Relaxed structures: Y2Sc3AlN6

One point defect at a time was put into Y2Sc3AlN6: N vacancy (site 5 of 6); Y-on-Sc antisite (site 1 of 3). The perfect cell has 24 atoms. Its lattice was held, and the atoms relaxed.

Y2Sc3AlN6 (Pm), relaxed in r2SCAN+SOC:
{"group": "Pm", "cell": {"a": 5.62, "b": 3.232, "c": 7.908, "beta": 90.34}, "sites": [["Al", "1a", 0.3334, 0, 0.3282], ["N", "1a", 0.0028, 0, 0.4825], ["N", "1a", 0.3329, 0, 0.8475], ["N", "1a", 0.6623, 0, 0.1699], ["N", "1b", 0.1769, 0.5, 0.1762], ["N", "1b", 0.4904, 0.5, 0.4755], ["N", "1b", 0.8345, 0.5, 0.8465], ["Sc", "1a", 0.0038, 0, 0.0097], ["Sc", "1b", 0.4985, 0.5, 0.0124], ["Sc", "1b", 0.8334, 0.5, 0.3253], ["Y", "1a", 0.6643, 0, 0.663], ["Y", "1b", 0.1667, 0.5, 0.6633]]}

A neutral N vacancy (site 5 of 6) in Y2Sc3AlN6 (Pm), 24-atom cell, relaxed in r2SCAN:
23
Lattice="0 6.4605 0 -5.6187 -3.2302 -0.0166 0.0235 -3.2302 7.9068" pbc="T T T"
N -3.737 -0.006 1.188
N -0.901 1.615 1.217
N -3.737 3.236 1.188
N -0.927 4.845 1.183
Y -1.854 0.037 2.614
Y -4.675 1.615 2.646
Y -1.854 3.193 2.614
Y -4.661 -1.615 2.655
N -5.568 -3.229 4.087
N -5.568 -0.001 4.087
N -2.856 1.615 4.138
Sc -0.915 1.615 5.326
Al -3.776 -3.362 5.371
Sc -0.9 -1.615 5.359
Al -3.776 0.131 5.371
N -4.604 -4.845 6.478
N -1.918 -3.217 6.512
N -4.612 -1.615 6.496
N -1.918 -0.014 6.512
Sc -5.568 -3.217 7.834
Sc -2.814 -1.615 7.775
Sc -5.568 -0.014 7.834
Sc -2.777 1.615 7.842

A neutral N vacancy (site 5 of 6) in Y2Sc3AlN6 (Pm), 24-atom cell, relaxed in PBEsol:
23
Lattice="0 6.4255 0 -5.5857 -3.2127 -0.0188 0.0266 -3.2127 7.8565" pbc="T T T"
N -3.714 -0.006 1.177
N -0.9 1.606 1.217
N -3.714 3.219 1.177
N -0.922 4.819 1.178
Y -4.638 -1.606 2.628
Y -1.843 0.034 2.597
Y -4.647 1.606 2.624
Y -1.843 3.178 2.597
N -5.543 -3.211 4.055
N -5.543 -0.002 4.055
N -2.832 1.606 4.106
Al -3.752 -3.324 5.33
Sc -0.884 -1.606 5.328
Al -3.752 0.111 5.33
Sc -0.914 1.606 5.289
N -4.582 -4.819 6.444
N -1.892 -3.198 6.478
N -4.582 -1.606 6.453
N -1.892 -0.015 6.478
Sc -2.788 -1.606 7.733
Sc -5.533 -3.198 7.776
Sc -5.533 -0.015 7.776
Sc -2.757 1.606 7.788

A neutral N vacancy (site 5 of 6) in Y2Sc3AlN6 (Pm), 24-atom cell, relaxed in r2SCAN+SOC:
23
Lattice="0 6.4635 0 -5.6198 -3.2317 -0.0168 0.0238 -3.2317 7.9077" pbc="T T T"
N -3.737 -0.006 1.188
N -0.901 1.616 1.218
N -3.737 3.238 1.188
N -0.927 4.848 1.184
Y -1.854 0.037 2.614
Y -4.676 1.616 2.646
Y -1.854 3.194 2.614
Y -4.662 -1.616 2.655
N -5.569 -3.23 4.087
N -5.569 -0.001 4.087
N -2.856 1.616 4.138
Sc -0.914 1.616 5.326
Al -3.775 -3.365 5.371
Sc -0.9 -1.616 5.359
Al -3.775 0.133 5.371
N -4.605 -4.848 6.479
N -1.919 -3.218 6.512
N -4.614 -1.616 6.498
N -1.919 -0.014 6.512
Sc -5.569 -3.218 7.835
Sc -2.815 -1.616 7.775
Sc -5.569 -0.014 7.835
Sc -2.777 1.616 7.843

A neutral Y-on-Sc antisite (site 1 of 3) in Y2Sc3AlN6 (Pm), 24-atom cell, relaxed in r2SCAN:
24
Lattice="0 6.4605 0 -5.6187 -3.2302 -0.0166 0.0235 -3.2302 7.9068" pbc="T T T"
N -3.755 0 1.195
N -0.95 1.652 1.237
N -3.702 3.23 1.236
N -0.95 4.808 1.237
Y -1.887 0 2.642
Y -4.672 -1.615 2.67
Y -4.672 1.615 2.67
Y -1.882 3.23 2.693
N -2.845 -1.59 4.135
N -5.574 0 4.099
N -0.02 0 4.059
N -2.845 1.59 4.135
Sc -0.933 -1.585 5.305
Al -3.69 0 5.251
Sc -0.933 1.585 5.305
Al -3.696 -3.23 5.386
N -4.578 -4.777 6.466
N -1.946 -3.23 6.514
N -4.578 -1.683 6.466
N -1.883 0 6.553
Sc -5.579 -3.23 7.833
Sc -2.79 -1.611 7.814
Y -5.566 0 7.763
Sc -2.79 1.611 7.814

A neutral Y-on-Sc antisite (site 1 of 3) in Y2Sc3AlN6 (Pm), 24-atom cell, relaxed in PBEsol:
24
Lattice="0 6.4255 0 -5.5857 -3.2127 -0.0188 0.0266 -3.2127 7.8565" pbc="T T T"
N -3.73 0 1.184
N -0.943 1.643 1.229
N -3.679 3.213 1.226
N -0.943 4.782 1.229
Y -4.645 -1.605 2.645
Y -1.875 0 2.63
Y -4.645 1.605 2.645
Y -1.87 3.213 2.678
N -0.014 0 4.039
N -2.825 -1.586 4.106
N -5.546 0 4.07
N -2.825 1.586 4.106
Al -3.678 0 5.223
Al -3.68 -3.213 5.331
Sc -0.926 -1.579 5.273
Sc -0.926 1.579 5.273
N -4.55 -4.757 6.424
N -4.55 -1.669 6.424
N -1.924 -3.213 6.477
N -1.86 0 6.518
Y -5.53 0 7.713
Sc -5.544 -3.213 7.775
Sc -2.767 -1.604 7.765
Sc -2.767 1.604 7.765

A neutral Y-on-Sc antisite (site 1 of 3) in Y2Sc3AlN6 (Pm), 24-atom cell, relaxed in r2SCAN+SOC:
24
Lattice="0 6.4635 0 -5.6198 -3.2317 -0.0168 0.0238 -3.2317 7.9077" pbc="T T T"
N -3.755 0 1.195
N -0.95 1.653 1.237
N -3.703 3.232 1.236
N -0.95 4.81 1.237
Y -1.887 0 2.642
Y -4.673 -1.616 2.671
Y -4.673 1.616 2.671
Y -1.883 3.232 2.693
N -2.845 -1.591 4.135
N -5.575 0 4.099
N -0.02 0 4.059
N -2.845 1.591 4.135
Sc -0.932 -1.586 5.305
Al -3.689 0 5.251
Sc -0.932 1.586 5.305
Al -3.697 -3.232 5.388
N -4.579 -4.779 6.467
N -1.946 -3.232 6.515
N -4.579 -1.684 6.467
N -1.884 0 6.553
Sc -5.579 -3.232 7.834
Sc -2.791 -1.612 7.815
Y -5.567 0 7.764
Sc -2.791 1.612 7.815
